Relaxed structures: Ti2Pd2InBi

Films of Ti2Pd2InBi with (110) faces were cut to different thicknesses. Each has the bulk's composition, and bare surfaces. The in-plane lattice was held at the bulk's, and all atoms relaxed.

Ti2Pd2InBi (I-42d), relaxed in PBEsol (VASP):
{"group": "I-42d", "cell": {"a": 6.196, "c": 12.428}, "sites": [["Bi", "4b", 0, 0, 0.5], ["In", "4a", 0, 0, 0], ["Pd", "8d", 0.2462, 0.75, 0.125], ["Ti", "8c", 0, 0, 0.2444]]}

The (110) surface of Ti2Pd2InBi (I-42d), 4.4 Å film, relaxed in r2SCAN (VASP):
12
Lattice="7.6654 -0.0046 0 -2.5778 7.219 0 0 0 15.2219" pbc="T T F"
Bi -2.465 7.199 6.189
In 2.598 3.52 6.328
Pd 2.456 6.354 6.476
Pd -0.132 2.801 6.589
Ti 0.046 5.414 6.902
Ti 5.076 1.773 6.96
Ti 1.335 1.804 8.32
Ti 3.787 5.382 8.262
Pd -1.42 6.411 8.633
Pd 3.745 2.745 8.746
In 1.309 7.129 8.893
Bi -1.176 3.59 9.033

The (110) surface of Ti2Pd2InBi (I-42d), 4.4 Å film, relaxed in PBEsol (VASP):
12
Lattice="7.6029 -0.0008 0 -2.5532 7.1614 0 0 0 15.2219" pbc="T T F"
Bi -2.446 7.146 6.181
In 2.546 3.511 6.359
Pd 2.44 6.309 6.496
Pd -0.129 2.782 6.608
Ti 0.034 5.368 6.87
Ti 5.086 1.738 6.987
Ti 3.809 5.318 8.235
Ti 1.311 1.787 8.352
Pd -1.405 6.362 8.613
Pd 3.717 2.728 8.726
In 1.27 7.092 8.863
Bi -1.169 3.565 9.041

The (110) surface of Ti2Pd2InBi (I-42d), 6.6 Å film, relaxed in r2SCAN (VASP):
18
Lattice="7.6654 -0.0046 0 -2.5778 7.219 0 0 0 17.4113" pbc="T T F"
Bi -2.428 7.126 6.224
In 2.459 3.678 6.476
Pd -0.024 2.714 6.604
Pd 2.502 6.348 6.598
Ti 0.049 5.407 6.66
Ti 5.298 1.637 6.844
In 3.742 0.062 8.706
Ti 1.248 1.82 8.706
Pd 3.721 2.732 8.653
Bi 6.272 3.679 8.706
Ti 3.688 5.501 8.706
Pd -1.358 6.404 8.758
Ti 0.203 5.286 10.568
Ti 5.132 1.741 10.752
Pd -0.02 2.719 10.808
Pd 2.492 6.333 10.813
In 7.57 0.052 10.935
Bi 2.682 3.498 11.187

The (110) surface of Ti2Pd2InBi (I-42d), 6.6 Å film, relaxed in PBEsol (VASP):
18
Lattice="7.6029 -0.0008 0 -2.5532 7.1614 0 0 0 17.4113" pbc="T T F"
Bi -2.411 7.067 6.229
In 2.46 3.637 6.482
Pd -0.019 2.691 6.601
Pd 2.483 6.296 6.6
Ti 0.054 5.357 6.688
Ti 5.259 1.625 6.876
In 3.708 0.066 8.706
Ti 1.221 1.819 8.706
Pd 3.68 2.721 8.668
Bi 6.222 3.653 8.706
Ti 3.65 5.467 8.706
Pd -1.356 6.362 8.743
Ti 0.207 5.242 10.535
Ti 5.1 1.73 10.723
Pd -0.017 2.695 10.81
Pd 2.477 6.288 10.811
In 7.528 0.042 10.929
Bi 2.662 3.478 11.182

The (110) surface of Ti2Pd2InBi (I-42d), 8.8 Å film, relaxed in r2SCAN (VASP):
24
Lattice="7.6654 -0.0046 0 -2.5778 7.219 0 0 0 19.6006" pbc="T T F"
Bi -2.436 7.13 6.164
In 2.475 3.66 6.498
Ti 0.066 5.392 6.628
Pd 2.502 6.358 6.603
Pd -0.043 2.708 6.666
Ti 5.238 1.674 6.789
Ti 1.266 1.739 8.641
Pd 3.805 2.67 8.631
Ti 3.768 5.524 8.631
Pd -1.336 6.378 8.651
Bi 6.321 3.671 8.809
In 1.199 7.213 8.768
Bi 2.489 3.673 10.792
In 5.032 7.211 10.833
Pd 2.497 6.375 10.95
Ti 5.099 1.737 10.96
Pd -0.028 2.672 10.969
Ti -0.064 5.527 10.97
Ti 1.405 1.676 12.812
Pd 3.79 2.706 12.934
Ti 3.899 5.39 12.973
Pd -1.33 6.361 12.997
In 6.307 3.657 13.103
Bi 1.397 7.127 13.437

The (110) surface of Ti2Pd2InBi (I-42d), 8.8 Å film, relaxed in PBEsol (VASP):
24
Lattice="7.6029 -0.0008 0 -2.5532 7.1614 0 0 0 19.6006" pbc="T T F"
Bi -2.414 7.071 6.18
In 2.454 3.637 6.53
Pd 2.484 6.312 6.609
Pd -0.039 2.681 6.675
Ti 0.058 5.352 6.652
Ti 5.206 1.657 6.815
Pd 3.781 2.653 8.638
Ti 3.737 5.478 8.64
Ti 1.26 1.733 8.661
Pd -1.333 6.331 8.652
Bi 6.283 3.647 8.813
In 1.19 7.153 8.771
Bi 2.481 3.648 10.788
In 4.991 7.153 10.83
Ti 5.061 1.733 10.939
Pd 2.468 6.331 10.949
Pd -0.02 2.654 10.962
Ti -0.065 5.478 10.961
Ti 1.405 1.657 12.786
Pd 3.763 2.681 12.926
Ti 3.86 5.351 12.948
Pd -1.318 6.312 12.992
In 6.255 3.637 13.071
Bi 1.388 7.071 13.42
